Crystal record: Cu2CdHfSe4 (P1)

Cu2CdHfSe4 was built from Cu2CdSnSe4 (I-42m) by replacing Sn by Hf, then rearranging the Cu and Hf atoms into a pattern of space group P1.

Method
Structure relaxed by r2SCAN in the program VASP. Also run on that structure: G0W0@r2SCAN (VASP).

Computing times, on virtual CPUs of a shared Intel Xeon server
Method | k-points | One run
r2SCAN (VASP) | 4×4×3 | not given
r2SCAN (GPAW) | 4×4×3 | 28 min on 8 CPUs
revM06 (VASP) | 2×2×2 | not given
HSE06 (VASP) | 2×2×2 | not given
G0W0@r2SCAN (VASP) | 2×2×2 | not given
evGW0@r2SCAN (VASP) | 2×2×1 | not given
One run is the wall time to compute the 16-atom cell from scratch, at fixed geometry with those k-points, plus any analysis of its bands, orbitals and charges, which differs between methods.

An atom moved by 0.9 Å as the cell relaxed, so its bonds may not be those that it was built with. The G0W0@r2SCAN gap is rough, as its basis and k-mesh aren't fully converged.

Structure
The crystal is triclinic, P1 (No. 1), with a = 7.073 Å, b = 7.137 Å, c = 8.194 Å, α = 89.9°, β = 89.2°, γ = 71.9°. Its sites are Cu (0.973, 0.497, 0.238), (0.617, 0.972, 0.747), (0.484, 0.989, 0.230), (0.503, 0.488, 0.011); Hf (0.993, 0.514, 0.756), (0.986, 0.006, 0.510); Se (0.137, 0.612, 0.007), (0.618, 0.104, 0.482), (0.124, 0.140, 0.268), (0.622, 0.634, 0.772), (0.573, 0.143, 0.996), (0.121, 0.627, 0.488), (0.624, 0.643, 0.224), (0.129, 0.137, 0.755); Cd (0.949, 0.000, 0.029), (0.547, 0.495, 0.487).

Stability
In r2SCAN another ordering, of space group Fmm2, lies 72 meV/atom lower.

Properties
Property | r2SCAN | G0W0@r2SCAN
Band gap (eV) | 0.33 | 0.58
Formation energy (eV/atom) | −0.664 | n/a
Volume per atom (Å³) | 24.57 | n/a
Harmonic-mean electron mass (m_e) | 1.013 | n/a

In r2SCAN the gap is nearly direct in this ordered cell; the valence edge is mainly Cu d and Se p. The self-consistent evGW0@r2SCAN in the program VASP gives a band gap of 0.60 eV. revM06 typically makes a semiconductor's gap 1.3 eV too wide. The hybrid revM06 in the program VASP disagrees on the band gap, giving 2.31 eV. The hybrid HSE06 in the program VASP disagrees on the band gap, giving 0.87 eV. The machine-learned potential SevenNet-0 has no result, as it relaxes the crystal to another structure.